Magnetic moments of MnRuIrSn7 (Fmm2)

The starting structure is that of OsIr2Sn7 (Fmm2), with Os replaced by Mn, and the Ir on one of its sites replaced by Ru.

Method
VASP relaxed the atoms and the lattice in PBE, with PBE PAW potentials (Mn_pv, Ru_pv, Sn_d, Ir), a 520 eV cutoff, Gaussian smearing of 0.1 eV and 4×4×4 k-points along the computed cell's own vectors. The spins are collinear and spin–orbit coupling is left out, so no moment has an orbital part. An atom's moment is the part within a sphere round it, so the atoms' moments needn't add up to the cell's. In a test, such moments on V to Ni lay typically 0.2 to 0.4 μB from measured ordered moments. In a test, a search of spin orders like the one below ended with antiparallel spins for three in four known antiferromagnets, and with parallel ones for seven in eight ferromagnets.

Computing times, on virtual CPUs of a shared server
Method | k-points | Work | Runs | Total CPU time
PBE (VASP) | 4×4×4 | 1 cell of 20 atoms, relaxed | 6 | 11 h
A total includes any relaxation, mostly from another method's geometry, and further runs for band edges, spin states, other properties or references, whose cells and meshes can differ.

The PBE formation energy is against the pure elements, each relaxed by the same method, and has no fitted corrections. In a test on known compounds, such values lay typically 0.05 eV per atom from measured enthalpies, and over 0.18 in one case of ten. It doesn't show whether the crystal is stable against other compounds.

Results
Net spin moment of the 20-atom cell: PBE gives 0.00 μB
Formation energy: PBE gives −0.112 eV/atom
Volume: PBE gives 21.36 Å³ per atom

In PBE the state given has antiparallel spins that cancel, and no gap or one of under 0.1 eV. Its spins started with sizes of 4 μB on Mn. The crystal was first relaxed from a start with parallel spins, and one other pattern of signs was then tried at that geometry. That lay 8 meV per atom of Mn below the first state, so it was relaxed in its turn and is the one given. The first had parallel spins, with a net moment of 2.87 μB for this cell. So small a difference leaves the true order open. The relaxation kept the symmetry of the atoms and their starting spins. Any distortions of under 0.02 Å were then averaged out.

Structure
The crystal is orthorhombic (Fmm2). Its 20-atom cell in extended XYZ format, in Å:
20
Lattice="0 6.6835 6.7076 4.7652 0 6.7076 4.7652 6.6835 0" pbc="T T T"
Mn 4.765 10.963 4.301
Mn 4.765 2.404 4.301
Ru 6.263 6.684 6.714
Ru 3.267 6.684 6.714
Sn 3.229 6.684 11.224
Sn 7.977 6.684 8.866
Sn 6.303 8.854 13.381
Sn 1.538 4.513 6.673
Sn 1.553 6.684 8.866
Sn 6.302 6.684 11.224
Sn 7.993 11.197 13.381
Sn 3.227 2.17 6.673
Sn 4.765 5.019 5.114
Sn 4.765 5.062 8.406
Sn 2.383 3.342 3.428
Sn 4.765 8.348 5.114
Sn 4.765 8.305 8.406
Sn 7.148 10.025 10.135
Ir 4.765 8.994 2.323
Ir 4.765 4.373 2.323

Spin moments in μB, in the same order of atoms:
PBE: 2.24 −2.24 0.00 0.00 0.00 0.00 0.02 −0.02 0.00 0.00 −0.02 0.02 0.01 −0.02 0.00 −0.01 0.02 0.00 −0.01 0.01